Relaxed structures: CeTeF

In CeTeF, a fraction x of the Te atoms was replaced by Se. Every composition used one cell of 12 atoms with 4 of these sites, and the atoms and the lattice relaxed.

CeTeF (P4/nmm), spin-polarized, relaxed in MS-B86bl (VASP):
{"group": "P4/nmm", "origin": 2, "cell": {"a": 4.224, "c": 7.733}, "sites": [["Ce", "2c", 0.25, 0.25, 0.7996], ["F", "2a", 0.25, 0.75, 0], ["Te", "2c", 0.25, 0.25, 0.3613]]}

Ce2TeSeF2 (P4mm), spin-polarized, relaxed in PBEsol (VASP):
{"group": "P4mm", "cell": {"a": 4.043, "c": 7.525}, "sites": [["Ce", "1a", 0, 0, 0.7874], ["Ce", "1b", 0.5, 0.5, 0.1988], ["F", "2c", 0, 0.5, 0.9972], ["Se", "1b", 0.5, 0.5, 0.6542], ["Te", "1a", 0, 0, 0.3652]]}

Ce2TeSeF2 (P4mm), spin-polarized, relaxed in MS-B86bl (VASP):
{"group": "P4mm", "cell": {"a": 4.116, "c": 7.735}, "sites": [["Ce", "1a", 0, 0, 0.7854], ["Ce", "1b", 0.5, 0.5, 0.1954], ["F", "2c", 0, 0.5, 0.9981], ["Se", "1b", 0.5, 0.5, 0.6588], ["Te", "1a", 0, 0, 0.3641]]}

CeSeF (P4/nmm), spin-polarized, relaxed in TM (VASP):
{"group": "P4/nmm", "origin": 2, "cell": {"a": 4.045, "c": 7.143}, "sites": [["Ce", "2c", 0.25, 0.25, 0.7808], ["F", "2a", 0.25, 0.75, 0], ["Se", "2c", 0.25, 0.25, 0.3517]]}
